Relaxed structures: W2Nb2AsP3

One point defect at a time was put into W2Nb2AsP3: W-on-Nb antisite; W vacancy. The perfect cell has 24 atoms. Its lattice was held, and the atoms relaxed.

W2Nb2AsP3 (Fmm2), relaxed in PBEsol:
{"group": "Fmm2", "cell": {"a": 6.538, "b": 6.562, "c": 11.385}, "sites": [["As", "4a", 0, 0, 0.4164], ["Nb", "8c", 0, 0.2453, 0.7465], ["P", "4a", 0, 0, 0.9198], ["P", "8d", 0.2474, 0, 0.1647], ["W", "8b", 0.25, 0.25, 0.0041]]}

A neutral W-on-Nb antisite in W2Nb2AsP3 (Fmm2), 24-atom cell, relaxed in PBEsol:
24
Lattice="6.5618 0 0 -3.2809 0 5.6925 -3.2809 -9.8075 0" pbc="T T T"
P 1.667 -8.173 0.944
P -1.639 -4.905 0.904
As 1.637 -4.905 0.943
P 1.642 -1.633 0.904
As 4.918 -1.634 0.943
As -1.662 -8.173 0.98
W -3.313 -8.173 2.919
Nb 0.034 -8.173 2.888
Nb -3.251 -4.915 2.883
Nb -0.031 -4.919 2.886
Nb 0.029 -1.623 2.883
Nb 3.25 -1.619 2.886
P -1.655 -9.776 3.816
P -1.655 -6.57 3.816
P 1.655 -6.536 3.816
P -1.641 -3.253 3.806
P 1.64 -3.285 3.806
P -1.626 -0.002 3.816
W -3.28 -9.787 5.649
W 0 -9.8 5.642
W -3.28 -6.559 5.649
W 0 -6.546 5.642
W -3.281 -3.265 5.636
W -0.001 -3.273 5.636

A neutral W vacancy in W2Nb2AsP3 (Fmm2), 24-atom cell, relaxed in PBEsol:
23
Lattice="6.5618 0 0 -3.2809 0 5.6925 -3.2809 -9.8075 0" pbc="T T T"
W -0.034 -6.536 0.013
W 3.315 -3.272 0.013
As -1.728 -8.287 0.857
P 1.596 -8.173 0.868
P 1.685 -1.634 0.868
As 5.009 -1.52 0.857
P -1.64 -4.904 0.974
As 1.64 -4.904 1
Nb 0.008 -8.158 2.836
Nb 3.273 -1.649 2.836
Nb -3.32 -8.171 2.865
Nb -3.25 -4.899 2.921
Nb -0.031 -4.908 2.921
Nb 0.04 -1.636 2.865
P -1.68 -9.789 3.801
P 1.612 -6.535 3.844
P 1.669 -3.273 3.844
P -1.601 -0.018 3.801
P -1.638 -6.564 3.854
P -1.643 -3.243 3.854
W 0 0 5.617
W -0.005 -6.514 5.677
W -3.276 -3.294 5.677
